Relaxed structures: La3Pd5Si

In La3Pd5Si, one Pd atom in 20 (12-fold site) was replaced by Co, Ni or Cu. All runs used one cell of 36 atoms, in which the atoms and the lattice relaxed.

La3Pd5Si (C2/m), relaxed in r2SCAN:
{"group": "C2/m", "cell": {"a": 10.721, "b": 13.194, "c": 7.486, "beta": 134.26}, "sites": [["La", "4i", 0.1177, 0, 0.3674], ["La", "8j", 0.0194, 0.2989, 0.2695], ["Pd", "2b", 0, 0.5, 0], ["Pd", "2d", 0, 0.5, 0.5], ["Pd", "8j", 0.1872, 0.1419, 0.1345], ["Pd", "8j", 0.1874, 0.1416, 0.7399], ["Si", "4i", 0.2118, 0.5, 0.9616]]}

La3Pd5Si (C2/m), relaxed in PBEsol:
{"group": "C2/m", "cell": {"a": 10.588, "b": 13.029, "c": 7.414, "beta": 134.44}, "sites": [["La", "4i", 0.1188, 0, 0.3689], ["La", "8j", 0.0227, 0.2993, 0.2726], ["Pd", "2b", 0, 0.5, 0], ["Pd", "2d", 0, 0.5, 0.5], ["Pd", "8j", 0.1867, 0.1424, 0.7392], ["Pd", "8j", 0.187, 0.1424, 0.1347], ["Si", "4i", 0.2127, 0.5, 0.9628]]}

Co substituting for Pd (12-fold site) in La3Pd5Si (C2/m), 1 in 20, spin-polarized, relaxed in r2SCAN:
{"group": "C2/m", "cell": {"a": 10.721, "b": 13.231, "c": 10.66, "beta": 91.13}, "sites": [["Co", "2b", 0, 0.5, 0], ["La", "4i", 0.1829, 0.5, 0.5664], ["La", "4i", 0.1843, 0, 0.0662], ["La", "8j", 0.1345, 0.299, 0.115], ["La", "8j", 0.1349, 0.2019, 0.6153], ["Pd", "2c", 0, 0, 0.5], ["Pd", "4i", 0.2469, 0.5, 0.2414], ["Pd", "8j", 0.0654, 0.3608, 0.3794], ["Pd", "8j", 0.0672, 0.1418, 0.8796], ["Pd", "8j", 0.1297, 0.1404, 0.3188], ["Pd", "8j", 0.1317, 0.3582, 0.8202], ["Si", "4i", 0.0167, 0.5, 0.2222], ["Si", "4i", 0.0232, 0, 0.7308]]}

Co substituting for Pd (12-fold site) in La3Pd5Si (C2/m), 1 in 20, spin-polarized, relaxed in PBEsol:
{"group": "C2/m", "cell": {"a": 10.546, "b": 13.006, "c": 10.559, "beta": 90.84}, "sites": [["Co", "2b", 0, 0.5, 0], ["La", "4i", 0.1848, 0.5, 0.5697], ["La", "4i", 0.1861, 0, 0.0646], ["La", "8j", 0.1348, 0.3021, 0.1111], ["La", "8j", 0.1371, 0.2012, 0.6129], ["Pd", "2c", 0, 0, 0.5], ["Pd", "4i", 0.2489, 0.5, 0.2546], ["Pd", "8j", 0.0643, 0.3638, 0.3794], ["Pd", "8j", 0.0681, 0.1422, 0.88], ["Pd", "8j", 0.13, 0.144, 0.3164], ["Pd", "8j", 0.133, 0.3569, 0.8205], ["Si", "4i", 0.0153, 0.5, 0.2173], ["Si", "4i", 0.0194, 0, 0.7313]]}

Ni substituting for Pd (12-fold site) in La3Pd5Si (C2/m), 1 in 20, relaxed in r2SCAN:
{"group": "C2/m", "cell": {"a": 10.694, "b": 13.208, "c": 10.671, "beta": 91.22}, "sites": [["La", "4i", 0.1832, 0.5, 0.5692], ["La", "4i", 0.1856, 0, 0.0656], ["La", "8j", 0.1341, 0.3002, 0.114], ["La", "8j", 0.1351, 0.2016, 0.6145], ["Ni", "2b", 0, 0.5, 0], ["Pd", "2c", 0, 0, 0.5], ["Pd", "4i", 0.2484, 0.5, 0.2546], ["Pd", "8j", 0.0642, 0.3637, 0.3787], ["Pd", "8j", 0.0679, 0.1416, 0.8795], ["Pd", "8j", 0.1297, 0.1423, 0.317], ["Pd", "8j", 0.1316, 0.3566, 0.8213], ["Si", "4i", 0.0154, 0.5, 0.2167], ["Si", "4i", 0.0208, 0, 0.7313]]}

Ni substituting for Pd (12-fold site) in La3Pd5Si (C2/m), 1 in 20, relaxed in PBEsol:
{"group": "C2/m", "cell": {"a": 10.557, "b": 13.03, "c": 10.551, "beta": 90.92}, "sites": [["La", "4i", 0.1839, 0.5, 0.5689], ["La", "4i", 0.1862, 0, 0.065], ["La", "8j", 0.1358, 0.3008, 0.1121], ["La", "8j", 0.1368, 0.2011, 0.613], ["Ni", "2b", 0, 0.5, 0], ["Pd", "2c", 0, 0, 0.5], ["Pd", "4i", 0.2492, 0.5, 0.2539], ["Pd", "8j", 0.0648, 0.3625, 0.3791], ["Pd", "8j", 0.0674, 0.1419, 0.8801], ["Pd", "8j", 0.13, 0.1438, 0.3171], ["Pd", "8j", 0.1316, 0.3562, 0.8204], ["Si", "4i", 0.0161, 0.5, 0.2185], ["Si", "4i", 0.019, 0, 0.7314]]}

Cu substituting for Pd (12-fold site) in La3Pd5Si (C2/m), 1 in 20, relaxed in r2SCAN:
{"group": "C2/m", "cell": {"a": 10.741, "b": 13.227, "c": 10.656, "beta": 91.03}, "sites": [["Cu", "2b", 0, 0.5, 0], ["La", "4i", 0.1824, 0.5, 0.5668], ["La", "4i", 0.1835, 0, 0.065], ["La", "8j", 0.1343, 0.2021, 0.6153], ["La", "8j", 0.1359, 0.2976, 0.1157], ["Pd", "2c", 0, 0, 0.5], ["Pd", "4i", 0.2493, 0.5, 0.2482], ["Pd", "8j", 0.0659, 0.3603, 0.3791], ["Pd", "8j", 0.0666, 0.1419, 0.8794], ["Pd", "8j", 0.1293, 0.3588, 0.8211], ["Pd", "8j", 0.1303, 0.1407, 0.3181], ["Si", "4i", 0.0196, 0.5, 0.2232], ["Si", "4i", 0.0211, 0, 0.7309]]}

Cu substituting for Pd (12-fold site) in La3Pd5Si (C2/m), 1 in 20, relaxed in PBEsol:
{"group": "C2/m", "cell": {"a": 10.6, "b": 13.049, "c": 10.535, "beta": 90.77}, "sites": [["Cu", "2b", 0, 0.5, 0], ["La", "4i", 0.183, 0.5, 0.5665], ["La", "4i", 0.1845, 0, 0.0647], ["La", "8j", 0.136, 0.2016, 0.6137], ["La", "8j", 0.1376, 0.2984, 0.1139], ["Pd", "2c", 0, 0, 0.5], ["Pd", "4i", 0.2499, 0.5, 0.2489], ["Pd", "8j", 0.0661, 0.3593, 0.3795], ["Pd", "8j", 0.0663, 0.1423, 0.8799], ["Pd", "8j", 0.1295, 0.3578, 0.8203], ["Pd", "8j", 0.1307, 0.1419, 0.3181], ["Si", "4i", 0.0194, 0.5, 0.2243], ["Si", "4i", 0.0195, 0, 0.7312]]}
